Relaxed structures: HfZrSe4

In HfZrSe4, one Se atom in 16 (next to 3 Hf) was replaced by As or Sb. All runs used one cell of 24 atoms, in which the atoms and the lattice relaxed.

HfZrSe4 (P-3m1), relaxed in PBE+D3(BJ) (VASP):
{"group": "P-3m1", "cell": {"a": 3.734, "c": 12.099}, "sites": [["Hf", "1a", 0, 0, 0], ["Se", "2d", "1/3", "2/3", 0.1301], ["Se", "2d", "1/3", "2/3", 0.6321], ["Zr", "1b", 0, 0, 0.5]]}

As substituting for Se (next to 3 Hf) in HfZrSe4 (P-3m1), 1 in 16, relaxed in PBE+D3(BJ) (VASP):
{"group": "P3m1", "cell": {"a": 7.45, "c": 11.974}, "sites": [["As", "1a", 0, 0, 0.1349], ["Hf", "1c", "2/3", "1/3", 0.0009], ["Hf", "3d", 0.1646, 0.3292, 0.0019], ["Se", "1a", 0, 0, 0.6334], ["Se", "1b", "1/3", "2/3", 0.3663], ["Se", "1b", "1/3", "2/3", 0.8705], ["Se", "3d", 0.33, 0.165, 0.3645], ["Se", "3d", 0.3347, 0.1674, 0.8684], ["Se", "3d", 0.5007, 0.0014, 0.1323], ["Se", "3d", 0.5011, 0.0022, 0.6323], ["Zr", "1c", "2/3", "1/3", 0.4964], ["Zr", "3d", 0.1667, 0.3334, 0.4998]]}

Sb substituting for Se (next to 3 Hf) in HfZrSe4 (P-3m1), 1 in 16, spin-polarized, relaxed in PBE+D3(BJ) (VASP):
{"group": "P3m1", "cell": {"a": 7.44, "c": 12.16}, "sites": [["Hf", "1c", "2/3", "1/3", 0.9996], ["Hf", "3d", 0.1678, 0.3356, 0.9953], ["Sb", "1a", 0, 0, 0.1561], ["Se", "1a", 0, 0, 0.633], ["Se", "1b", "1/3", "2/3", 0.369], ["Se", "1b", "1/3", "2/3", 0.8658], ["Se", "3d", 0.0001, 0.5, 0.1289], ["Se", "3d", 0.3295, 0.1647, 0.3675], ["Se", "3d", 0.3344, 0.1672, 0.8677], ["Se", "3d", 0.5015, 0.003, 0.6321], ["Zr", "1c", "2/3", "1/3", 0.4969], ["Zr", "3d", 0.167, 0.3339, 0.5017]]}
